Relaxed structures: SrAg2Si2

One point defect at a time was put into SrAg2Si2: Si vacancy; Ag-on-Si antisite; Sr vacancy. The perfect cell has 25 atoms. Its lattice was held, and the atoms relaxed.

A neutral Si vacancy in SrAg2Si2 (I4/mmm), 25-atom cell, relaxed in r2SCAN (VASP):
{"group": "I4", "cell": {"a": 9.816, "c": 10.479}, "sites": [["Ag", "4b", 0, 0.5, 0.352], ["Ag", "8c", 0.0981, 0.1989, 0.3527], ["Ag", "8c", 0.1051, 0.2101, 0.8406], ["Si", "2a", 0, 0, 0.2159], ["Si", "8c", 0.0994, 0.7016, 0.492], ["Si", "8c", 0.1009, 0.6996, 0.7145], ["Sr", "2a", 0, 0, 0.6013], ["Sr", "8c", 0.0969, 0.7044, 0.098]]}

A neutral Si vacancy in SrAg2Si2 (I4/mmm), 25-atom cell, relaxed in PBEsol (VASP):
{"group": "I4", "cell": {"a": 9.706, "c": 10.376}, "sites": [["Ag", "4b", 0, 0.5, 0.3513], ["Ag", "8c", 0.0988, 0.2005, 0.3521], ["Ag", "8c", 0.1011, 0.2022, 0.8436], ["Si", "2a", 0, 0, 0.2178], ["Si", "8c", 0.1008, 0.6996, 0.7146], ["Si", "8c", 0.1012, 0.7006, 0.4888], ["Sr", "2a", 0, 0, 0.5988], ["Sr", "8c", 0.0977, 0.7032, 0.0994]]}

A neutral Ag-on-Si antisite in SrAg2Si2 (I4/mmm), 25-atom cell, relaxed in r2SCAN (VASP):
{"group": "I4", "cell": {"a": 9.816, "c": 10.479}, "sites": [["Ag", "2a", 0, 0, 0.9821], ["Ag", "4b", 0, 0.5, 0.352], ["Ag", "8c", 0.0986, 0.1988, 0.3523], ["Ag", "8c", 0.1083, 0.2165, 0.8403], ["Si", "2a", 0, 0, 0.2186], ["Si", "8c", 0.0978, 0.7025, 0.4923], ["Si", "8c", 0.1008, 0.7001, 0.7146], ["Sr", "2a", 0, 0, 0.605], ["Sr", "8c", 0.098, 0.7005, 0.098]]}

A neutral Ag-on-Si antisite in SrAg2Si2 (I4/mmm), 25-atom cell, relaxed in PBEsol (VASP):
{"group": "I4", "cell": {"a": 9.706, "c": 10.376}, "sites": [["Ag", "2a", 0, 0, 0.9854], ["Ag", "4b", 0, 0.5, 0.3516], ["Ag", "8c", 0.0993, 0.1995, 0.3524], ["Ag", "8c", 0.1067, 0.2137, 0.8408], ["Si", "2a", 0, 0, 0.2207], ["Si", "8c", 0.0982, 0.7018, 0.49], ["Si", "8c", 0.1009, 0.6997, 0.7152], ["Sr", "2a", 0, 0, 0.6038], ["Sr", "8c", 0.0981, 0.7005, 0.0984]]}

A neutral Sr vacancy in SrAg2Si2 (I4/mmm), 25-atom cell, relaxed in r2SCAN (VASP):
{"group": "I4/m", "cell": {"a": 9.816, "c": 10.479}, "sites": [["Ag", "4d", 0, 0.5, 0.25], ["Ag", "16i", 0.0991, 0.1967, 0.2471], ["Si", "4e", 0, 0, 0.3892], ["Si", "16i", 0.0993, 0.7003, 0.1107], ["Sr", "8h", 0.1021, 0.7001, 0.5]]}

A neutral Sr vacancy in SrAg2Si2 (I4/mmm), 25-atom cell, relaxed in PBEsol (VASP):
{"group": "I4/m", "cell": {"a": 9.706, "c": 10.376}, "sites": [["Ag", "4d", 0, 0.5, 0.25], ["Ag", "16i", 0.0992, 0.1976, 0.2477], ["Si", "4e", 0, 0, 0.3874], ["Si", "16i", 0.0994, 0.7005, 0.1129], ["Sr", "8h", 0.1019, 0.7001, 0.5]]}
